Relaxed structures: SrPt2As2

In SrPt2As2, every Pt atom was replaced by Ni, Pd or Au. Each began in the structure of SrPt2As2, and the atoms and the lattice relaxed within its symmetry.

SrNi2As2 (P4/nmm), relaxed in PBE (Quantum ESPRESSO):
{"group": "P4/nmm", "origin": 2, "cell": {"a": 4.265, "c": 9.722}, "sites": [["As", "2b", 0.25, 0.75, 0.5], ["As", "2c", 0.25, 0.25, 0.8732], ["Ni", "2a", 0.25, 0.75, 0], ["Ni", "2c", 0.25, 0.25, 0.619], ["Sr", "2c", 0.25, 0.25, 0.2478]]}

SrPd2As2 (P4/nmm), relaxed in PBE (Quantum ESPRESSO):
{"group": "P4/nmm", "origin": 2, "cell": {"a": 4.486, "c": 10.173}, "sites": [["As", "2b", 0.25, 0.75, 0.5], ["As", "2c", 0.25, 0.25, 0.8707], ["Pd", "2a", 0.25, 0.75, 0], ["Pd", "2c", 0.25, 0.25, 0.6231], ["Sr", "2c", 0.25, 0.25, 0.2492]]}

SrAu2As2 (P4/nmm), relaxed in PBE (Quantum ESPRESSO):
{"group": "P4/nmm", "origin": 2, "cell": {"a": 4.609, "c": 10.741}, "sites": [["As", "2b", 0.25, 0.75, 0.5], ["As", "2c", 0.25, 0.25, 0.8672], ["Au", "2a", 0.25, 0.75, 0], ["Au", "2c", 0.25, 0.25, 0.6303], ["Sr", "2c", 0.25, 0.25, 0.2481]]}

SrNi2As2 (P4/nmm), held on the lattice of SrPt2As2, relaxed in PBE (Quantum ESPRESSO):
{"group": "P4/nmm", "origin": 2, "cell": {"a": 4.544, "c": 9.953}, "sites": [["As", "2b", 0.25, 0.75, 0.5], ["As", "2c", 0.25, 0.25, 0.8817], ["Ni", "2a", 0.25, 0.75, 0], ["Ni", "2c", 0.25, 0.25, 0.6054], ["Sr", "2c", 0.25, 0.25, 0.2488]]}
